Computed properties of In7Mo (Im-3m)

This crystal was modelled from Bi (Im-3m) by replacing Bi by Mo, then replacing 87.5% of the Mo by In in an ordered pattern.

Method
Structure relaxed by PBE in a DFT program. Relaxed separately: the machine-learned potential PET-OMat-S.

Computing times, on virtual CPUs of a shared Intel Xeon (Granite Rapids) server
Method | k-points | One run
PBE | 9×9×9 | 3.6 min on 1 CPU
PET-OMat-S | n/a | under 1 s on 1 CPU
One run is the wall time to compute the 8-atom cell from scratch, at fixed geometry with those k-points, plus any analysis of its bands, orbitals and charges, which differs between methods.

A machine-learned potential finds that this structure, once disturbed, distorts and gains at least 172 meV per atom. The density of states is a broadened average over interpolated bands, and can be 20% or more from the value at the Fermi level itself. Bulk In7Mo was computed with parallel spins. At its relaxed geometry under PBE, the lower of two antiparallel starts ends about 55 meV per magnetic atom lower, so the moment, gap and stability given are not the ground state's.

Structure
The crystal is cubic (Im-3m). Its primitive cell in extended XYZ format, in Å:
8
Lattice="-3.6496 3.6496 3.6496 3.6496 -3.6496 3.6496 3.6496 3.6496 -3.6496" pbc="T T T"
In 0 0 0
In 1.825 1.825 -1.825
In 1.825 -1.825 1.825
In 3.65 0 0
In -1.825 1.825 1.825
In 0 0 3.65
In 1.825 1.825 1.825
Mo 0 3.65 0

Properties
Formation energy (eV/atom): PBE gives 0.329, PET-OMat-S gives 0.310
Spin moment per atom (μB): PBE gives 0.24
Volume per atom (Å³): PBE gives 24.30, PET-OMat-S gives 24.18
Bulk modulus (GPa): PBE gives 48
Density of states within 0.4 eV of E_F (states/eV per atom): PBE gives 0.59
Shear modulus (GPa): PBE gives 9

It has no band gap in PBE, and the states at the Fermi level are mainly In p and Mo d.

Stability
At 0 K, PBE finds it unstable in this magnetic order. In PBE it is unstable against its elements.